Relaxed structures: In3Se2S2

Films of In3Se2S2 with (110) faces were cut to different thicknesses. Each has the bulk's composition, and bare surfaces. Indices refer to the conventional cell of the ordered crystal (C2/m). The in-plane lattice was held at the bulk's, and all atoms relaxed.

In3Se2S2 (C2/m), relaxed in PBEsol:
{"group": "C2/m", "cell": {"a": 12.77, "b": 3.859, "c": 6.694, "beta": 97.9}, "sites": [["In", "2a", 0, 0, 0], ["In", "4i", 0.2412, 0.5, 0.2499], ["S", "4i", 0.1309, 0.5, 0.8862], ["Se", "4i", 0.1213, 0, 0.3831]]}

In3Se2S2 (C2/m), relaxed in r2SCAN+rVV10:
{"group": "C2/m", "cell": {"a": 12.808, "b": 3.868, "c": 6.716, "beta": 98.06}, "sites": [["In", "2a", 0, 0, 0], ["In", "4i", 0.2427, 0.5, 0.2509], ["S", "4i", 0.1309, 0.5, 0.8867], ["Se", "4i", 0.1222, 0, 0.3817]]}

The (110) surface of In3Se2S2 (C2/m), 3.7 Å film, relaxed in r2SCAN:
7
Lattice="6.7693 -0.0195 0 -0.906 6.6809 0 0 0 15.7246" pbc="T T F"
S -0.548 5.594 6.421
Se 2.707 2.746 6.855
In 1.295 4.667 7.841
In -0.003 1.137 7.862
In 4.562 4.269 7.883
Se 3.15 6.19 8.87
S -0.364 3.362 9.304

The (110) surface of In3Se2S2 (C2/m), 3.7 Å film, relaxed in PBEsol:
7
Lattice="6.6936 -0.0009 0 -0.8777 6.6123 0 0 0 15.7246" pbc="T T F"
S -0.54 5.524 6.396
Se 2.677 2.667 6.913
In 1.289 4.63 7.835
In 0 1.126 7.862
In 4.527 4.234 7.89
Se 3.139 6.197 8.811
S -0.338 3.341 9.328

The (110) surface of In3Se2S2 (C2/m), 3.7 Å film, relaxed in r2SCAN+rVV10:
7
Lattice="6.7161 -0.0078 0 -0.8875 6.6306 0 0 0 15.7246" pbc="T T F"
S -0.544 5.545 6.402
Se 2.687 2.703 6.869
In 1.291 4.642 7.839
In -0.001 1.129 7.862
In 4.535 4.239 7.886
Se 3.139 6.178 8.856
S -0.347 3.343 9.322

The (110) surface of In3Se2S2 (C2/m), 7.4 Å film, relaxed in r2SCAN:
14
Lattice="6.7693 -0.0195 0 -0.906 6.6809 0 0 0 19.416" pbc="T T F"
S -0.238 5.597 6.512
Se 2.335 2.916 6.896
In 4.485 4.375 7.337
In 0.248 1.13 7.797
In 1.229 4.691 8.543
Se 3.419 6.442 8.528
S 5.845 3.287 9.253
S 0.915 0.106 10.163
Se 2.435 3.631 10.888
In 4.625 5.383 10.873
In -0.258 2.282 11.619
In 1.369 5.698 12.079
Se 4.425 0.477 12.52
S 6.092 4.477 12.904

The (110) surface of In3Se2S2 (C2/m), 7.4 Å film, relaxed in PBEsol:
14
Lattice="6.6936 -0.0009 0 -0.8777 6.6123 0 0 0 19.416" pbc="T T F"
S -0.24 5.547 6.505
Se 2.269 2.901 6.9
In 4.411 4.361 7.338
In 0.175 1.115 7.811
In 1.19 4.656 8.565
Se 3.39 6.432 8.553
S 5.747 3.27 9.268
S 0.946 0.108 10.149
Se 2.426 3.557 10.863
In 4.626 5.334 10.851
In -0.175 2.263 11.606
In 1.405 5.629 12.078
Se 4.424 0.476 12.516
S 6.055 4.443 12.911

The (110) surface of In3Se2S2 (C2/m), 7.4 Å film, relaxed in r2SCAN+rVV10:
14
Lattice="6.7161 -0.0078 0 -0.8875 6.6306 0 0 0 19.416" pbc="T T F"
S -0.233 5.549 6.502
Se 2.304 2.873 6.922
In 4.441 4.345 7.332
In 0.183 1.112 7.794
Se 3.397 6.422 8.527
In 1.206 4.656 8.556
S 5.775 3.272 9.275
S 0.937 0.108 10.141
Se 2.428 3.588 10.889
In 4.619 5.354 10.86
In -0.187 2.276 11.622
In 1.384 5.665 12.084
Se 4.408 0.507 12.495
S 6.058 4.461 12.914

The (110) surface of In3Se2S2 (C2/m), 11.1 Å film, relaxed in r2SCAN:
21
Lattice="6.7693 -0.0195 0 -0.906 6.6809 0 0 0 23.1074" pbc="T T F"
S -0.129 5.411 6.507
Se 2.499 2.753 6.879
In 4.561 4.259 7.259
In 0.236 1.015 7.704
Se 3.397 6.343 8.4
In 1.312 4.493 8.473
S 5.814 3.414 9.381
S 0.924 0.249 10.251
In 4.637 5.434 10.682
Se 2.281 3.823 10.939
In -0.007 2.275 11.554
Se 4.475 0.707 12.169
In 1.213 5.777 12.426
S 5.833 4.281 12.857
S 0.942 1.116 13.726
In 5.444 0.038 14.635
Se 2.454 4.868 14.707
In -0.249 3.535 15.403
In 2.195 0.271 15.848
Se 4.257 1.778 16.229
S -0.79 5.82 16.601

The (110) surface of In3Se2S2 (C2/m), 11.1 Å film, relaxed in PBEsol:
21
Lattice="6.6936 -0.0009 0 -0.8777 6.6123 0 0 0 23.1074" pbc="T T F"
S -0.144 5.433 6.531
Se 2.392 2.757 6.922
In 4.469 4.282 7.265
In 0.215 1.058 7.782
Se 3.341 6.371 8.423
In 1.253 4.52 8.525
S 5.722 3.373 9.369
S 0.946 0.227 10.244
In 4.592 5.417 10.663
Se 2.272 3.766 10.936
In 0 2.252 11.554
Se 4.421 0.738 12.171
In 1.224 5.699 12.445
S 5.747 4.277 12.863
S 0.971 1.131 13.738
In 4.562 6.596 14.583
Se 2.474 4.745 14.684
In -0.215 3.447 15.325
In 2.224 0.222 15.842
Se 4.301 1.747 16.186
S -0.734 5.684 16.577

The (110) surface of In3Se2S2 (C2/m), 11.1 Å film, relaxed in r2SCAN+rVV10:
21
Lattice="6.7161 -0.0078 0 -0.8875 6.6306 0 0 0 23.1074" pbc="T T F"
S -0.126 5.393 6.518
Se 2.452 2.724 6.914
In 4.514 4.242 7.259
In 0.206 1.026 7.725
Se 3.363 6.331 8.411
In 1.287 4.483 8.508
S 5.752 3.384 9.388
S 0.935 0.236 10.239
In 4.603 5.413 10.68
Se 2.283 3.772 10.948
In -0.003 2.258 11.554
Se 4.427 0.737 12.159
In 1.22 5.726 12.428
S 5.776 4.273 12.869
S 0.959 1.125 13.72
In 5.423 0.026 14.6
Se 2.46 4.809 14.696
In -0.211 3.49 15.382
In 2.197 0.267 15.848
Se 4.259 1.785 16.193
S -0.767 5.754 16.589

The (110) surface of In3Se2S2 (C2/m), 14.8 Å film, relaxed in r2SCAN:
28
Lattice="6.7693 -0.0195 0 -0.906 6.6809 0 0 0 26.7988" pbc="T T F"
S -0.067 5.201 6.464
Se 2.64 2.594 6.871
In 4.635 4.116 7.239
In 0.157 0.948 7.395
Se 3.368 6.215 8.314
In 1.375 4.316 8.424
S 5.831 3.426 9.475
S 0.948 0.238 10.305
In 4.641 5.474 10.557
Se 2.313 3.771 10.962
In 0.049 2.268 11.582
Se 4.476 0.677 12.122
In 1.227 5.793 12.328
S 5.839 4.361 12.931
S 0.914 1.307 13.867
In 4.62 6.556 14.471
Se 2.277 4.99 14.676
In -0.066 3.419 15.217
Se 4.44 1.897 15.837
In 2.112 0.193 16.242
S 5.805 5.43 16.494
S 0.922 2.241 17.324
In 5.378 1.352 18.375
Se 2.479 6.133 18.484
In -0.174 4.739 19.404
In 2.118 1.552 19.56
Se 4.113 3.073 19.928
S 0.05 0.487 20.335

The (110) surface of In3Se2S2 (C2/m), 14.8 Å film, relaxed in PBEsol:
28
Lattice="6.6936 -0.0009 0 -0.8777 6.6123 0 0 0 26.7988" pbc="T T F"
S -0.103 5.287 6.522
Se 2.494 2.645 6.933
In 4.511 4.192 7.26
In 0.174 0.997 7.662
Se 3.298 6.289 8.365
In 1.293 4.386 8.506
S 5.718 3.395 9.459
S 0.95 0.232 10.288
In 4.576 5.449 10.583
Se 2.284 3.743 10.98
In 0.031 2.254 11.59
Se 4.393 0.744 12.118
In 1.21 5.741 12.382
S 5.733 4.356 12.947
S 0.96 1.274 13.851
In 4.605 6.502 14.417
Se 2.3 4.886 14.681
In -0.032 3.377 15.209
Se 4.409 1.887 15.819
In 2.117 0.181 16.215
S 5.743 5.397 16.51
S 0.975 2.235 17.34
In 5.399 1.244 18.293
Se 2.517 5.954 18.433
In -0.174 4.634 19.136
In 2.182 1.438 19.539
Se 4.199 2.985 19.865
S 0.102 0.343 20.276

The (110) surface of In3Se2S2 (C2/m), 14.8 Å film, relaxed in r2SCAN+rVV10:
28
Lattice="6.7161 -0.0078 0 -0.8875 6.6306 0 0 0 26.7988" pbc="T T F"
S -0.073 5.21 6.497
Se 2.581 2.588 6.915
In 4.577 4.12 7.251
In 0.134 0.97 7.485
Se 3.321 6.22 8.344
In 1.341 4.32 8.473
S 5.759 3.406 9.488
S 0.948 0.236 10.289
In 4.596 5.457 10.573
Se 2.305 3.737 10.988
In 0.043 2.253 11.585
Se 4.421 0.72 12.125
In 1.22 5.762 12.349
S 5.772 4.353 12.946
S 0.938 1.284 13.853
In 4.602 6.506 14.45
Se 2.288 4.918 14.674
In -0.049 3.392 15.214
Se 4.405 1.9 15.811
In 2.114 0.181 16.226
S 5.762 5.402 16.509
S 0.951 2.232 17.311
In 5.369 1.318 18.326
Se 2.501 6.048 18.455
In -0.14 4.675 19.313
In 2.133 1.517 19.548
Se 4.128 3.05 19.884
S 0.067 0.435 20.302
